Relaxed structures from a DFT study of Pd on Si's site in Si2ON2 (Cmc21)

They can include metastable forms and reference structures, such as a clean host or a free molecule. Learned potentials proposed many of the starting structures, and made any amorphous part.

A periodic cell (N32O16PdSi31, charge -3, net moment 1 μB), relaxed in HSE06:
80
Lattice="8.8846 -5.5009 0 -8.8846 -5.5009 0 0 -5.5009 -9.712" pbc="T T T"
Si -2.986 -12.91 -9.697
Si -1.576 -10.168 -9.686
Si -2.84 -7.367 -9.702
O 4.503 -12.413 -9.625
O -4.537 -12.491 -9.527
Si 7.398 -10.087 -9.546
O 0.016 -9.902 -9.468
N 1.96 -11.737 -8.989
N 2.569 -9.013 -9.001
N -6.048 -8.92 -8.977
N 6.117 -8.947 -8.993
N 1.724 -6.39 -8.982
N -1.997 -11.679 -8.944
N 6.966 -11.674 -8.912
N -2.493 -8.906 -8.935
O -0.399 -15.022 -8.501
Si -5.934 -9.113 -7.366
Si 1.529 -6.318 -7.356
Si 1.606 -11.883 -7.318
Si -1.551 -11.837 -7.289
Si -2.846 -9.068 -7.251
Si 2.839 -9.08 -7.308
Si 5.959 -9.061 -7.289
Si -1.559 -6.274 -7.252
O 0.017 -12.148 -7.066
O -4.375 -9.421 -6.888
O 4.4 -9.337 -6.94
O -0.022 -6.571 -6.866
N 2.516 -13.118 -6.552
N -6.856 -10.354 -6.562
N 1.954 -10.358 -6.566
N 2.439 -7.587 -6.557
N -2.473 -13.063 -6.518
N -1.889 -10.314 -6.523
N 6.798 -10.328 -6.468
N -2.46 -7.563 -6.502
Si 1.631 -10.219 -4.873
Si -6.003 -7.492 -4.901
Si 2.876 -7.448 -4.915
Si -1.58 -4.659 -4.855
Si 1.597 -4.718 -4.921
Si -1.525 -10.161 -4.846
Si -2.847 -7.423 -4.838
Si 6.033 -7.393 -4.847
O 4.452 -7.088 -4.664
O 0.012 -4.391 -4.681
O 0.053 -9.875 -4.623
O -4.429 -7.166 -4.611
N 1.952 -11.765 -4.194
N 2.575 -8.958 -4.172
N -1.975 -11.632 -4.068
N -6.376 -8.991 -4.127
N -2.411 -8.906 -4.062
N 6.459 -8.881 -4.075
N -1.976 -6.15 -4.065
N 1.949 -6.219 -4.128
Si 2.894 -9.111 -2.463
Si 1.595 -6.368 -2.45
Si -7.277 -6.349 -2.49
Si 2.882 -3.612 -2.451
Si -2.828 -9.089 -2.386
Si -1.577 -6.323 -2.402
Si 7.365 -6.285 -2.392
Si -2.818 -3.535 -2.41
O 0.025 -12.223 -2.34
O -4.414 -9.423 -2.243
O 4.501 -9.329 -2.227
O 0 -6.65 -2.214
N 2.003 -10.37 -1.916
N -6.403 -7.629 -1.715
N 2.526 -7.585 -1.716
N 1.96 -4.858 -1.695
N -1.892 -10.293 -1.596
N -2.513 -7.553 -1.648
N 6.48 -7.557 -1.644
N -1.932 -4.808 -1.65
Pd 0.933 -10.041 -0.218
Si 2.955 -7.479 -0.018
Si 1.606 -4.727 -0.012
Si 2.767 -1.915 -0.016

A periodic cell (N32O16PdSi31, charge +1, net moment 1 μB), relaxed in DD-RSH-CAM:
80
Lattice="8.8846 -5.5009 0 -8.8846 -5.5009 0 0 -5.5009 -9.712" pbc="T T T"
Si -2.945 -12.876 -9.691
Si -1.56 -10.182 -9.683
Si -2.852 -7.439 -9.694
O 4.437 -12.708 -9.597
O -4.521 -12.535 -9.553
Si 7.166 -10.115 -9.57
O 0.024 -9.946 -9.502
O -0.26 -15.176 -8.982
N 2.551 -14.495 -8.985
N 1.97 -11.739 -8.992
N 2.489 -8.963 -8.989
N 1.799 -6.317 -9.006
N -2.011 -11.66 -8.919
N 6.825 -11.657 -8.899
N -2.437 -8.917 -8.918
N 6.189 -8.885 -8.914
Si 1.565 -11.877 -7.324
Si -1.579 -11.818 -7.265
Si -6.011 -9.147 -7.304
Si -2.86 -9.076 -7.258
Si 2.834 -9.09 -7.306
Si 1.484 -6.342 -7.291
Si 5.947 -9.031 -7.224
Si -1.641 -6.298 -7.247
O -0.006 -12.116 -7.096
O -4.436 -9.381 -7.08
O 4.385 -9.309 -6.974
O -0.072 -6.584 -7.029
N 2.469 -13.137 -6.572
N -6.914 -10.379 -6.55
N 1.96 -10.37 -6.573
N 2.407 -7.596 -6.561
N -2.473 -13.05 -6.48
N -1.956 -10.32 -6.486
N 6.837 -10.308 -6.489
N -2.494 -7.578 -6.491
Si 1.591 -10.225 -4.912
Si -6 -7.506 -4.921
Si 2.879 -7.445 -4.917
Si -1.585 -4.669 -4.85
Si 1.565 -4.731 -4.888
Si -1.547 -10.157 -4.83
Si -2.865 -7.43 -4.83
Si 6.041 -7.393 -4.816
O 4.446 -7.163 -4.65
O 0.001 -4.449 -4.672
O 0.039 -9.919 -4.63
O -4.45 -7.212 -4.639
N 1.96 -11.756 -4.184
N 2.528 -8.975 -4.163
N -6.406 -8.989 -4.132
N 6.493 -8.876 -4.066
N 1.965 -6.227 -4.123
N -2.014 -6.148 -4.068
N -1.957 -11.636 -4.027
N -2.412 -8.9 -4.046
Si 3.024 -9.033 -2.544
Si -7.245 -6.444 -2.543
Si 1.547 -6.374 -2.471
Si 2.901 -3.663 -2.479
Si -2.842 -9.046 -2.392
Si -1.591 -6.311 -2.413
Si 7.349 -6.238 -2.365
Si -2.741 -3.525 -2.41
O -4.414 -9.384 -2.236
O 4.555 -9.255 -2.236
O -0.018 -6.628 -2.237
O 0.091 -11.846 -2.14
N 2.321 -10.476 -1.789
N -6.423 -7.666 -1.724
N 2.407 -7.678 -1.704
N 1.998 -4.9 -1.695
N -1.934 -10.263 -1.57
N -2.499 -7.542 -1.63
N 6.541 -7.548 -1.62
N -1.933 -4.811 -1.639
Pd 1.301 -10.176 -0.167
Si 2.867 -7.481 -0.051
Si 2.844 -1.975 -0.06
Si 1.586 -4.734 -0.032

A periodic cell (N32O16PdSi31, charge -2), relaxed in DD-RSH-CAM:
80
Lattice="8.8846 -5.5009 0 -8.8846 -5.5009 0 0 -5.5009 -9.712" pbc="T T T"
Si -2.993 -12.879 -9.683
O 4.478 -12.539 -9.661
Si -1.567 -10.17 -9.678
Si -2.856 -7.4 -9.696
O -4.548 -12.532 -9.547
Si 7.194 -10.096 -9.533
O 0.021 -9.95 -9.501
N 2.68 -14.396 -8.956
N 1.978 -11.726 -8.98
N 2.55 -9.022 -8.986
N 1.728 -6.414 -8.991
N -2.028 -11.657 -8.92
N 6.842 -11.655 -8.882
N -2.454 -8.901 -8.918
N 6.115 -8.897 -8.922
O -0.346 -15.145 -8.839
Si -5.976 -9.103 -7.357
Si 1.514 -6.327 -7.36
Si 1.594 -11.882 -7.319
Si -1.566 -11.81 -7.272
Si 2.824 -9.083 -7.298
Si -2.852 -9.053 -7.245
Si 5.93 -9.024 -7.228
Si -1.592 -6.269 -7.243
O 0.002 -12.099 -7.105
O -4.398 -9.35 -6.971
O 4.381 -9.289 -6.925
O -0.046 -6.524 -6.935
N -6.855 -10.37 -6.563
N 1.969 -10.373 -6.557
N 2.472 -13.124 -6.533
N -2.46 -13.042 -6.485
N -1.932 -10.306 -6.491
N 6.813 -10.297 -6.475
N -2.447 -7.562 -6.48
N 2.397 -7.599 -6.547
Si 1.631 -10.235 -4.879
Si -6 -7.506 -4.897
Si 2.87 -7.463 -4.914
Si -1.565 -4.653 -4.852
Si 1.603 -4.735 -4.919
Si -1.527 -10.159 -4.828
Si -2.844 -7.421 -4.825
Si 6.037 -7.383 -4.821
O 4.449 -7.154 -4.679
O 0.023 -4.446 -4.7
O 0.054 -9.943 -4.637
O -4.426 -7.23 -4.635
N 1.994 -11.759 -4.174
N 2.546 -8.968 -4.157
N -6.386 -9.001 -4.123
N 6.518 -8.858 -4.064
N 1.973 -6.225 -4.122
N -2.007 -6.129 -4.057
N -1.994 -11.615 -4.028
N -2.372 -8.886 -4.037
Si 2.955 -9.098 -2.48
Si -7.211 -6.364 -2.49
Si 1.586 -6.375 -2.457
Si 2.891 -3.637 -2.455
Si -2.825 -9.057 -2.382
Si -1.583 -6.304 -2.401
Si 7.383 -6.26 -2.371
Si -2.766 -3.508 -2.409
O 0.068 -12.049 -2.302
O -4.4 -9.39 -2.254
O 4.55 -9.205 -2.273
O -0.008 -6.605 -2.245
N 2.236 -10.447 -1.858
N -6.428 -7.675 -1.705
N 2.465 -7.625 -1.709
N 1.996 -4.888 -1.687
N -1.898 -10.269 -1.561
N -2.498 -7.54 -1.623
N 6.548 -7.547 -1.614
N -1.945 -4.803 -1.634
Pd 1.113 -10.122 -0.306
Si 2.91 -7.485 -0.023
Si 1.608 -4.737 -0.015
Si 2.77 -1.952 -0.017

A periodic cell (N32O16PdSi31, charge -3, net moment 1 μB), relaxed in DD-RSH-CAM:
80
Lattice="8.8846 -5.5009 0 -8.8846 -5.5009 0 0 -5.5009 -9.712" pbc="T T T"
Si -2.991 -12.898 -9.695
O 4.492 -12.492 -9.684
Si -1.569 -10.177 -9.681
Si -2.855 -7.397 -9.702
O -4.535 -12.511 -9.581
Si 7.247 -10.098 -9.531
O 0.02 -9.945 -9.496
N 1.979 -11.732 -8.979
N 2.563 -9.018 -8.987
N 6.069 -8.921 -8.956
N 1.778 -6.401 -8.958
N -2.009 -11.677 -8.929
N 6.865 -11.671 -8.89
N -6.087 -8.9 -8.947
N -2.467 -8.912 -8.921
O -0.45 -15.113 -8.631
Si -5.938 -9.103 -7.353
Si 1.533 -6.311 -7.357
Si 1.607 -11.881 -7.314
Si -1.55 -11.828 -7.28
Si 2.826 -9.072 -7.295
Si 5.933 -9.041 -7.255
Si -1.57 -6.261 -7.254
Si -2.838 -9.06 -7.24
O 0.016 -12.117 -7.09
O -4.37 -9.372 -6.911
O 4.383 -9.292 -6.918
O -0.031 -6.521 -6.93
N 1.961 -10.363 -6.557
N -2.458 -13.056 -6.499
N 2.5 -13.119 -6.537
N -6.841 -10.357 -6.548
N -1.905 -10.317 -6.505
N 6.79 -10.316 -6.465
N -2.429 -7.566 -6.484
N 2.406 -7.591 -6.537
Si 1.637 -10.23 -4.867
Si -6 -7.502 -4.896
Si 2.877 -7.452 -4.912
Si -1.574 -4.662 -4.855
Si 1.603 -4.727 -4.915
Si -1.519 -10.167 -4.834
Si -2.841 -7.43 -4.831
Si 6.037 -7.392 -4.833
O 4.456 -7.131 -4.681
O 0.017 -4.442 -4.698
O 0.056 -9.925 -4.633
O -4.423 -7.221 -4.631
N 1.97 -11.773 -4.196
N 2.563 -8.954 -4.176
N -6.391 -8.992 -4.116
N 6.495 -8.872 -4.067
N 1.974 -6.215 -4.117
N -1.996 -6.143 -4.057
N -1.99 -11.625 -4.046
N -2.383 -8.902 -4.046
Si 2.919 -9.099 -2.48
Si -7.252 -6.344 -2.494
O 0.039 -12.142 -2.354
Si -2.827 -9.072 -2.383
Si 1.601 -6.365 -2.449
Si -1.573 -6.312 -2.401
Si 7.375 -6.278 -2.379
Si 2.882 -3.61 -2.446
Si -2.796 -3.522 -2.409
O -4.409 -9.371 -2.259
O 4.524 -9.241 -2.261
O 0.004 -6.593 -2.241
N 2.112 -10.396 -1.947
N -6.431 -7.646 -1.704
N 2.493 -7.6 -1.711
N 1.99 -4.869 -1.683
N -1.918 -10.291 -1.573
N -2.481 -7.554 -1.633
N 6.529 -7.564 -1.626
N -1.951 -4.812 -1.638
Pd 0.976 -10.072 -0.286
Si 2.936 -7.493 -0.019
Si 1.615 -4.733 -0.007
Si 2.774 -1.926 -0.013

A periodic cell (N32O16PdSi31, charge +2), relaxed in r2SCAN:
80
Lattice="8.8846 -5.5009 0 -8.8846 -5.5009 0 0 -5.5009 -9.712" pbc="T T T"
Si -1.56 -10.179 -9.702
Si 7.096 -10.139 -9.687
O 4.475 -12.597 -9.555
O -4.511 -12.51 -9.518
O 0.014 -9.879 -9.447
O -0.302 -14.977 -9.314
N 1.947 -11.735 -8.976
N -6.188 -8.957 -8.959
N 2.511 -8.977 -8.977
N 1.816 -6.338 -8.99
N -2.684 -14.397 -8.936
N -1.972 -11.678 -8.944
N 6.911 -11.657 -8.942
N -2.465 -8.925 -8.942
Si 1.57 -11.879 -7.297
Si -1.564 -11.832 -7.274
Si -2.828 -9.083 -7.267
Si 2.844 -9.114 -7.282
Si 1.523 -6.377 -7.265
Si -1.613 -6.304 -7.264
Si -5.952 -9.147 -7.236
Si 5.96 -9.049 -7.222
O 0.002 -12.211 -7.062
O -4.391 -9.471 -7.006
O 4.405 -9.416 -6.974
O -0.045 -6.649 -7.02
N 2.522 -13.114 -6.555
N -6.94 -10.365 -6.564
N -2.515 -13.042 -6.513
N 1.921 -10.363 -6.55
N -1.884 -10.308 -6.52
N 6.917 -10.292 -6.529
N -2.529 -7.555 -6.527
N 2.469 -7.605 -6.542
Si 1.578 -10.199 -4.876
Si -5.995 -7.479 -4.878
Si -2.874 -7.411 -4.852
Si 2.889 -7.443 -4.879
Si -1.574 -4.662 -4.862
Si 1.56 -4.72 -4.881
Si -1.54 -10.152 -4.846
Si 6.031 -7.394 -4.836
O 0.032 -9.836 -4.567
O -4.45 -7.116 -4.58
O 4.449 -7.09 -4.606
O 0.005 -4.375 -4.629
N -1.919 -11.659 -4.08
N 1.924 -11.741 -4.137
N -6.378 -8.992 -4.141
N 2.557 -8.98 -4.142
N -2.477 -8.916 -4.1
N 6.434 -8.9 -4.097
N -1.97 -6.16 -4.102
N 1.93 -6.232 -4.123
Si 2.98 -9.073 -2.495
Si -7.289 -6.428 -2.478
Si 1.524 -6.391 -2.463
Si 2.86 -3.673 -2.473
Si -2.901 -9.048 -2.447
Si -1.595 -6.333 -2.436
Si 7.32 -6.278 -2.412
Si -2.774 -3.555 -2.43
O -4.454 -9.437 -2.203
O 4.529 -9.303 -2.168
O -0.036 -6.721 -2.204
O 0.029 -11.94 -2.09
N 2.229 -10.47 -1.763
N -6.445 -7.682 -1.71
N 2.426 -7.66 -1.679
N 6.493 -7.565 -1.654
N -2.552 -7.547 -1.672
N 1.944 -4.902 -1.693
N -1.91 -4.819 -1.665
N -2.011 -10.295 -1.647
Pd 1.399 -10.095 -0.078
Si 2.858 -1.99 -0.061
Si -2.935 -7.357 -0.009
Si 2.91 -7.41 -0.049
Si 1.563 -4.729 -0.025
Si -2.827 -1.936 -0.001
